Relaxed structures: CaMoO4

In CaMoO4, one Ca atom in 4 was replaced by Cr, Fe or Pd. All runs used one cell of 24 atoms, in which the atoms and the lattice relaxed.

Cr substituting for Ca in CaMoO4 (I41/a), 1 in 4, spin-polarized, relaxed in HSE06:
24
Lattice="-2.7391 -2.502 -5.7824 2.4576 2.6919 -5.7408 5.1883 -5.1859 0.2119" pbc="T T T"
O 1.12 -0.624 -9.548
O 3.627 -4.154 -9.406
Ca -0.207 -2.45 -8.588
O 3.325 -1.292 -7.795
O 3.176 -6.303 -7.512
O 1.652 -3.824 -7.539
O 1.736 1.177 -7.5
O 0.571 -1.186 -6.576
O 4.277 -3.893 -6.42
Ca 2.496 -2.461 -5.712
Ca 7.624 -2.498 -5.522
Mo 5.024 -5.083 -5.415
O 1.131 -4.261 -4.783
O 3.78 -0.676 -4.736
O 1.089 0.931 -4.685
O 3.693 -5.829 -4.451
O 1.141 -1.692 -3.819
O 3.784 -3.29 -3.634
Cr 2.366 -4.983 -3.146
Mo -0.01 -2.63 -2.869
Mo 5.136 -2.573 -2.724
O 1.807 -1.35 -0.935
O 3.356 -3.85 -0.825
Mo 2.591 -2.57 0.067

Cr substituting for Ca in CaMoO4 (I41/a), 1 in 4, spin-polarized, relaxed in PBEsol:
24
Lattice="-2.7208 -2.4516 -5.7077 2.4114 2.6553 -5.66 5.1508 -5.1257 0.23" pbc="T T T"
Ca 4.826 -4.918 -11.124
O 1.094 -0.63 -9.455
O 3.617 -3.993 -9.23
Ca -0.204 -2.405 -8.46
O 3.318 -1.307 -7.697
O 3.168 -6.21 -7.358
O 1.593 -3.779 -7.415
O 1.644 1.162 -7.354
O 0.595 -1.177 -6.506
O 4.214 -3.822 -6.337
Ca 2.471 -2.423 -5.634
Mo 4.991 -5.002 -5.325
O 1.161 -4.16 -4.702
O 3.734 -0.728 -4.618
O 1.037 1.027 -4.553
O 3.643 -5.775 -4.373
O 1.106 -1.59 -3.795
O 3.659 -3.328 -3.544
Cr 2.334 -4.918 -3.168
Mo 0.001 -2.584 -2.82
Mo 5.084 -2.572 -2.692
O 1.743 -1.357 -0.958
O 3.359 -3.846 -0.795
Mo 2.578 -2.545 0.079

Cr substituting for Ca in CaMoO4 (I41/a), 1 in 4, spin-polarized, relaxed in r2SCAN:
24
Lattice="-2.7101 -2.494 -5.7013 2.4583 2.6773 -5.6704 5.1674 -5.171 0.1935" pbc="T T T"
O 1.139 -0.64 -9.459
O 3.654 -4.107 -9.281
Ca -0.173 -2.445 -8.473
O 3.342 -1.302 -7.683
O 3.208 -6.292 -7.389
O 1.632 -3.817 -7.431
O 1.693 1.195 -7.4
O 0.616 -1.186 -6.515
O 4.26 -3.869 -6.391
Ca 2.502 -2.462 -5.638
Ca 7.612 -2.491 -5.467
Mo 5.02 -5.061 -5.373
O 1.174 -4.256 -4.708
O 3.785 -0.711 -4.663
O 1.093 0.965 -4.601
O 3.688 -5.82 -4.394
O 1.141 -1.662 -3.789
O 3.751 -3.313 -3.609
Cr 2.369 -4.973 -3.099
Mo -0.006 -2.608 -2.822
Mo 5.122 -2.575 -2.7
O 1.769 -1.36 -0.956
O 3.357 -3.874 -0.855
Mo 2.591 -2.577 0.048

Cr substituting for Ca in CaMoO4 (I41/a), 1 in 4, spin-polarized, relaxed in r2SCAN+rVV10:
24
Lattice="-2.6884 -2.4902 -5.638 2.4634 2.6611 -5.6139 5.1386 -5.1388 0.175" pbc="T T T"
Ca 4.903 -4.962 -11.066
O 1.155 -0.653 -9.378
O 3.661 -4.079 -9.196
Ca -0.153 -2.442 -8.388
O 3.343 -1.297 -7.59
O 1.622 -3.806 -7.355
O 3.215 -6.262 -7.308
O 1.673 1.21 -7.338
O 0.641 -1.179 -6.464
O 4.245 -3.841 -6.361
Ca 2.499 -2.457 -5.582
Mo 5.004 -5.031 -5.338
O 1.182 -4.241 -4.657
O 3.788 -0.724 -4.61
O 1.099 0.971 -4.545
O 3.681 -5.797 -4.355
O 1.138 -1.648 -3.762
O 3.736 -3.306 -3.595
Cr 2.375 -4.962 -3.038
Mo -0.008 -2.59 -2.791
Mo 5.104 -2.557 -2.689
O 1.742 -1.361 -0.964
O 3.343 -3.866 -0.874
Mo 2.58 -2.57 0.038

Fe substituting for Ca in CaMoO4 (I41/a), 1 in 4, spin-polarized, relaxed in HSE06:
24
Lattice="-2.5911 -2.5924 -5.6089 2.5911 2.5924 -5.6089 5.1949 -5.1977 0" pbc="T T T"
O 1.349 -0.779 -9.382
O 3.873 -4.391 -9.338
Ca 0.003 -2.596 -8.408
Fe 5.192 -2.602 -8.411
Mo 2.594 -0.003 -8.412
O 3.384 -1.288 -7.493
O 1.805 1.281 -7.493
O 3.394 -6.425 -7.436
O 1.808 -3.964 -7.436
O 4.461 -3.872 -6.615
O 0.761 -1.227 -6.54
Ca 2.6 -7.779 -5.608
Mo 5.163 -5.153 -5.614
Ca 2.601 -2.61 -5.608
Mo 5.221 -0.051 -5.614
O 3.882 -5.889 -4.638
O 1.319 -4.5 -4.638
O 3.96 -0.81 -4.648
O 1.229 0.803 -4.648
O 1.248 -1.82 -3.774
O 3.919 -3.405 -3.729
Mo 5.192 -2.602 -2.805
O 3.332 -3.925 -1.006
O 1.836 -1.372 -0.931

Fe substituting for Ca in CaMoO4 (I41/a), 1 in 4, spin-polarized, relaxed in PBEsol:
24
Lattice="-2.5651 -2.5696 -5.5124 2.5651 2.5696 -5.5124 5.1484 -5.1575 0" pbc="T T T"
O 1.339 -0.809 -9.25
O 3.863 -4.305 -9.185
Ca 0.005 -2.574 -8.261
Mo 2.57 -0.005 -8.257
O 3.401 -1.302 -7.357
O 1.738 1.293 -7.357
O 3.404 -6.364 -7.273
O 1.753 -3.942 -7.273
O 4.4 -3.817 -6.533
O 0.803 -1.21 -6.455
Ca 2.578 -7.715 -5.511
Mo 5.111 -5.105 -5.52
Ca 2.58 -2.591 -5.511
Mo 5.177 -0.062 -5.52
O 3.826 -5.861 -4.532
O 1.331 -4.445 -4.532
O 3.929 -0.855 -4.53
O 1.21 0.846 -4.53
O 3.86 -3.431 -3.673
O 1.235 -1.77 -3.738
Fe 2.579 -5.153 -2.771
Mo 5.144 -2.583 -2.766
O 3.322 -3.919 -1.021
O 1.771 -1.369 -0.942

Fe substituting for Ca in CaMoO4 (I41/a), 1 in 4, spin-polarized, relaxed in r2SCAN:
24
Lattice="-2.5803 -2.5828 -5.5679 2.5803 2.5828 -5.5679 5.1732 -5.1781 0" pbc="T T T"
O 3.871 -4.341 -9.275
O 1.344 -0.801 -9.329
Ca 0.003 -2.586 -8.345
Mo 2.583 -0.003 -8.345
O 3.406 -6.398 -7.364
O 1.774 -3.952 -7.364
O 3.403 -1.297 -7.435
O 1.764 1.291 -7.435
O 4.424 -3.843 -6.582
O 0.791 -1.22 -6.507
Ca 2.589 -7.75 -5.567
Mo 5.138 -5.131 -5.573
Ca 2.59 -2.6 -5.567
Mo 5.202 -0.054 -5.573
O 3.853 -5.885 -4.591
O 1.326 -4.465 -4.591
O 3.945 -0.838 -4.593
O 1.222 0.832 -4.593
O 1.242 -1.788 -3.761
O 3.889 -3.426 -3.707
Fe 2.59 -5.175 -2.788
Mo 5.17 -2.592 -2.791
O 3.336 -3.924 -1.014
O 1.796 -1.369 -0.939

Fe substituting for Ca in CaMoO4 (I41/a), 1 in 4, spin-polarized, relaxed in r2SCAN+rVV10:
24
Lattice="-2.5667 -2.5698 -5.5337 2.5667 2.5698 -5.5337 5.1461 -5.1523 0" pbc="T T T"
O 1.34 -0.809 -9.279
O 3.857 -4.305 -9.219
Ca 0.003 -2.573 -8.294
Mo 2.57 -0.003 -8.29
O 3.399 -1.296 -7.387
O 1.74 1.29 -7.387
O 3.4 -6.363 -7.311
O 1.753 -3.935 -7.311
O 4.391 -3.821 -6.544
O 0.803 -1.211 -6.476
Ca 2.576 -7.712 -5.533
Mo 5.111 -5.105 -5.538
Ca 2.577 -2.586 -5.533
Mo 5.175 -0.053 -5.538
O 3.829 -5.868 -4.559
O 1.323 -4.43 -4.559
O 3.926 -0.848 -4.555
O 1.214 0.842 -4.555
O 3.863 -3.424 -3.685
O 1.234 -1.767 -3.745
Fe 2.576 -5.149 -2.779
Mo 5.143 -2.579 -2.776
O 3.328 -3.907 -1.01
O 1.77 -1.365 -0.942

Pd substituting for Ca in CaMoO4 (I41/a), 1 in 4, spin-polarized, relaxed in HSE06:
24
Lattice="-2.595 -2.5897 -5.7829 2.595 2.5897 -5.7829 5.2246 -5.2132 0" pbc="T T T"
O 3.879 -4.408 -9.619
O 1.365 -0.768 -9.635
Mo 2.604 -0.008 -8.658
Pd 5.216 -2.615 -8.252
O 3.43 -6.445 -7.712
O 1.812 -3.964 -7.712
O 3.427 -1.294 -7.739
O 1.781 1.277 -7.739
O 0.851 -1.247 -6.797
O 4.432 -3.903 -6.745
Ca 2.64 -7.75 -5.761
Ca 2.602 -2.659 -5.761
Mo 0.048 0.003 -5.841
O 4.047 -5.998 -4.913
O 1.195 -4.412 -4.913
O 3.923 -0.783 -4.848
O 1.285 0.766 -4.848
O 1.248 -1.838 -3.852
O 3.958 -3.412 -3.836
Mo 5.216 -2.615 -2.895
Ca 2.604 -0.008 -2.897
O 3.405 -3.916 -0.962
O 1.761 -1.359 -1.014
Mo 2.565 -2.61 -0.058

Pd substituting for Ca in CaMoO4 (I41/a), 1 in 4, spin-polarized, relaxed in PBEsol:
24
Lattice="-2.5436 -2.5593 -5.6778 2.5436 2.5593 -5.6778 5.2017 -5.2329 0" pbc="T T T"
O 1.347 -0.799 -9.479
O 3.888 -4.363 -9.445
Mo 2.629 -5.204 -8.507
Mo 2.572 -0.029 -8.468
Pd 5.173 -2.645 -8.141
O 3.442 -1.335 -7.574
O 1.702 1.278 -7.574
O 3.483 -6.435 -7.537
O 1.776 -3.973 -7.537
O 0.912 -1.245 -6.712
O 4.375 -3.913 -6.647
Mo 0.055 0.008 -5.76
Ca 2.666 -7.742 -5.656
Ca 2.593 -2.667 -5.656
O 4.044 -6.029 -4.806
O 1.215 -4.38 -4.806
O 3.876 -0.855 -4.729
O 1.269 0.797 -4.729
O 3.914 -3.486 -3.768
O 1.254 -1.818 -3.801
Ca 2.572 -0.029 -2.848
O 3.428 -3.937 -0.97
O 1.688 -1.371 -1.034
Mo 2.546 -2.625 -0.082

Pd substituting for Ca in CaMoO4 (I41/a), 1 in 4, spin-polarized, relaxed in r2SCAN:
24
Lattice="-2.5784 -2.577 -5.7166 2.5784 2.577 -5.7166 5.2222 -5.2188 0" pbc="T T T"
O 3.893 -4.375 -9.518
O 1.353 -0.792 -9.547
Mo 2.595 -0.016 -8.56
Pd 5.206 -2.626 -8.21
O 3.458 -6.44 -7.605
O 1.797 -3.965 -7.605
O 3.433 -1.31 -7.638
O 1.756 1.277 -7.638
O 4.411 -3.908 -6.684
O 0.872 -1.248 -6.731
Mo 0.042 0.005 -5.77
Ca 2.651 -7.75 -5.699
Ca 2.604 -2.655 -5.699
O 4.038 -6.015 -4.827
O 1.217 -4.391 -4.827
O 3.913 -0.826 -4.766
O 1.277 0.794 -4.766
O 3.94 -3.454 -3.801
O 1.259 -1.817 -3.83
Mo 5.206 -2.626 -2.863
Ca 2.595 -0.016 -2.864
O 3.422 -3.92 -0.968
O 1.739 -1.361 -1.014
Mo 2.569 -2.615 -0.053

Pd substituting for Ca in CaMoO4 (I41/a), 1 in 4, spin-polarized, relaxed in r2SCAN+rVV10:
24
Lattice="-2.5622 -2.5634 -5.6677 2.5622 2.5634 -5.6677 5.2023 -5.2042 0" pbc="T T T"
O 1.344 -0.8 -9.476
O 3.884 -4.345 -9.439
Mo 2.582 -0.019 -8.487
Pd 5.183 -2.621 -8.164
O 3.425 -1.312 -7.569
O 1.738 1.273 -7.569
O 3.459 -6.415 -7.531
O 1.782 -3.954 -7.531
O 0.878 -1.242 -6.678
O 4.385 -3.897 -6.636
Ca 2.647 -7.725 -5.652
Ca 2.594 -2.645 -5.652
Mo 0.038 0.006 -5.719
O 4.018 -6.001 -4.77
O 1.223 -4.369 -4.77
O 3.898 -0.843 -4.713
O 1.266 0.804 -4.713
O 3.92 -3.461 -3.772
O 1.257 -1.802 -3.808
Mo 5.183 -2.621 -2.838
Ca 2.582 -0.019 -2.84
O 3.418 -3.909 -0.968
O 1.723 -1.36 -1.01
Mo 2.563 -2.609 -0.052
